Relaxed structures: PdNiSn2

In PdNiSn2, every Ni atom was replaced by Co or Pt. Each began in the structure of PdNiSn2, and the atoms and the lattice relaxed within its symmetry.

PdPtSn2 (Pmn21), held on the lattice of PdNiSn2, relaxed in PBEsol (VASP):
{"group": "Pmn2_1", "cell": {"a": 3.86, "b": 6.033, "c": 6.08}, "sites": [["Pd", "2a", 0, 0.2652, 0.6811], ["Pt", "2a", 0, 0.7657, 0.819], ["Sn", "2a", 0, 0.4332, 0.0981], ["Sn", "2a", 0, 0.9332, 0.4018]]}
